Computed properties of Zr3NbCN2 (Imm2)

Zr3NbCN2 was derived from Hf3NbCN2 (Imm2; itself made from Hf4N3 by substitution) by replacing Hf by Zr.

Method
The geometry is from r2SCAN (VASP, 520 eV cutoff) under symmetry constraints. Values from PBEsol (GPAW) and the machine-learned potential PET-OMat-S follow a separate relaxation.

Computing times, on virtual CPUs of a shared Intel Xeon server
Method | k-points | One run
r2SCAN (VASP) | 11×11×11 | not given
r2SCAN (GPAW) | 11×11×11 | 15 min on 8 CPUs
PBEsol (GPAW) | 11×11×11 | 4.6 min on 8 CPUs
MS-B86bl (VASP) | 11×11×11 | not given
PET-OMat-S | n/a | under 1 s on 1 CPU
PBEsol+DMFT (w2dynamics) | 8×8×8 | not given
One run is the wall time to compute the 7-atom cell from scratch, at fixed geometry with those k-points, plus any analysis of its bands, orbitals and charges, which differs between methods. DMFT's k-points and times are for primitive cells, which can have fewer atoms, and one run covers its bands and all the iterations of its loop.

The formation energy's elemental references include diamond-cubic C. The density of states is a broadened average over interpolated bands, and can be 20% or more from the value at the Fermi level itself.

Properties
Formation energy (eV/atom): r2SCAN gives −1.314, PBEsol gives −1.292, PET-OMat-S gives −1.214
Volume per atom (Å³): r2SCAN gives 13.68, PBEsol gives 13.29, PET-OMat-S gives 13.75
Bulk modulus (GPa): PET-OMat-S gives 202
Density of states at E_F (states/eV per atom): r2SCAN gives 0.44, PBEsol gives 0.47

It has no band gap in r2SCAN, and the states at the Fermi level are mainly Zr d and Nb d. Dynamical mean-field theory (PBEsol+DMFT in w2dynamics; U = 3.1 eV and J = 0.48 eV on Nb d; a static U of 6 eV on N p) describes the paramagnet at 600 K. Such results depend on U and J, and some true Mott insulators stay metals. The paramagnet is a Fermi liquid. It has a mass enhancement of 1.0 and no large unscreened d moment.

Stability
At 0 K, PET-OMat-S finds no imaginary vibration in a supercell of 56 atoms.

Structure
The crystal is orthorhombic (Imm2). Its primitive cell in fractional coordinates:
a, b, c = 5.645, 5.645, 5.645 Å; α, β, γ = 131.96°, 133.15°, 69.36°
C 0.7483 0.2483 0.5
N 0.2477 0.7477 0.5
N 0.5018 0.5018 0
Nb 0.268 0.268 0
Zr 0.9992 0.4992 0.5
Zr 0.4984 0.9984 0.5
Zr 0.7366 0.7366 0